Crystal record: CoMn2SnO6 (R3)

The starting structure is that of MnNiO3 (R-3), with Ni replaced by equal parts of Co and Sn in one ordered arrangement.

GPAW relaxed the cell in PBE, with GPAW's PBE PAW data sets, plane waves to 800 eV, Gaussian smearing of 0.1 eV. A copy was also relaxed with the machine-learned potential MACE-MPA-0.

Computing times, on virtual CPUs of a shared server
Method | k-points | One run
PBE (GPAW) | 7×7×7 | 8.5 min on 8 CPUs
r2SCAN+rVV10 (VASP) | 7×7×7 | not given
MACE-MPA-0 | n/a | under 1 s on 1 CPU
One run is the wall time to compute the 10-atom cell from scratch, at fixed geometry with those k-points, plus any analysis of its bands, orbitals and charges, which differs between methods.

The density of states is a broadened average over interpolated bands, and can be 20% or more from the value at the Fermi level itself. PBE often misses the gap of magnetic compounds like this one. The formation energy's elemental references include antiferromagnetic fcc Mn. Bulk CoMn2SnO6 was computed with parallel spins. At its relaxed geometry under PBE, the lower of two antiparallel starts ends about 25 meV per magnetic atom higher, and no other order was tried.

The crystal is trigonal (R3). Its primitive cell in JSON:
{"lattice_angstrom": [[2.5919, 1.4964, 4.6391], [-2.5919, 1.4964, 4.6391], [0.0, -2.9928, 4.6391]], "species": ["O", "O", "O", "O", "O", "O", "Mn", "Mn", "Co", "Sn"], "fractional": [[0.4422, 0.0356, 0.7608], [0.0356, 0.7608, 0.4422], [0.7608, 0.4422, 0.0356], [0.5447, 0.9301, 0.2723], [0.2723, 0.5447, 0.9301], [0.9301, 0.2723, 0.5447], [0.8596, 0.8596, 0.8596], [0.1478, 0.1478, 0.1478], [0.6539, 0.6539, 0.6539], [0.3531, 0.3531, 0.3531]]}

Method | Formation energy (eV/atom) | Spin moment per atom (μB) | Volume per atom (Å³) | Density of states at E_F (states/eV per atom)
PBE | −1.339 | 0.90 | 10.80 | 0.42
MACE-MPA-0 | n/a | n/a | 11.06 | n/a

It has no band gap in PBE, and the states at the Fermi level are mainly Mn d and O p.

At 0 K, MACE-MPA-0 finds it unstable against strain.